Hf4ZrS8Te2 (P3m1)

The starting structure is that of HfS2 (P-3m1), with 1/5 of the S replaced by Te and 1/5 of the Hf replaced by Zr in one ordered arrangement.

How was it computed?
Structure relaxed by rVV10 in our DFT code. Also run on that structure: the hybrid HSE06 (our DFT code) and MVS (VASP). Relaxed separately: r2SCAN+rVV10 (our DFT code).

Computing times, on virtual CPUs of a shared AMD EPYC server
Method | k-points | One run
rVV10 (our DFT code) | 10×10×1 | 64 s on 1 CPU
MVS (VASP) | 10×10×1 | not given
r2SCAN+rVV10 (our DFT code) | 10×10×1 | 51 s on 2 CPUs
HSE03 (our DFT code) | 6×6×1 | 66 s on 4 CPUs
HSE06 (our DFT code) | 10×10×1 | 96 s on 8 CPUs
One run is the wall time to compute the 15-atom cell from scratch, at fixed geometry with those k-points, plus any analysis of its bands, orbitals and charges, which differs between methods.

The formation energy's elemental references include the S8 molecule. HSE06 tends to make a metal's bands too wide and its moments too large, so a GGA is often nearer to measurement. MVS is the meta-GGA “made very simple”, a forerunner of SCAN. The density of states is a broadened average over interpolated bands, and can be 20% or more from the value at the Fermi level itself. The geometry comes from the rVV10 functional, which tends to make lattice constants too large, by up to about 3%.

Where are the atoms?
The crystal is trigonal (P3m1). Its primitive cell in extended XYZ format, in Å:
15
Lattice="3.7246 0 0 -1.8623 3.2256 0 0 0 30.4189" pbc="T T T"
S 1.862 1.075 4.936
S 1.862 1.075 10.745
S 0 2.15 7.8
S 1.862 1.075 16.548
S 0 2.15 13.604
S 0 2.15 19.413
S 1.862 1.075 28.819
S 0 2.15 25.886
Zr 0 0 30.197
Te 0 2.15 1.78
Te 1.862 1.075 22.568
Hf 0 0 6.375
Hf 0 0 12.174
Hf 0 0 17.973
Hf 0 0 24.534

What does the calculation predict?
Property | rVV10 | HSE06 | MVS | r2SCAN+rVV10
Formation energy (eV/atom) | −1.505 | n/a | n/a | −1.691
Volume per atom (Å³) | 24.36 | n/a | n/a | 24.02
Bulk modulus (GPa) | 36 | n/a | n/a | 34
Density of states within 0.4 eV of E_F (states/eV per atom) | 0.26 | 0.19 | 0.20 | 0.22
Shear modulus (GPa) | 22 | n/a | n/a | 23
Highest phonon at Γ (cm⁻¹) | 315 | n/a | n/a | 329

It has no band gap in rVV10. It has none in HSE06 either.

What is known of its stability?
At 0 K, rVV10 finds no imaginary vibration at the zone centre.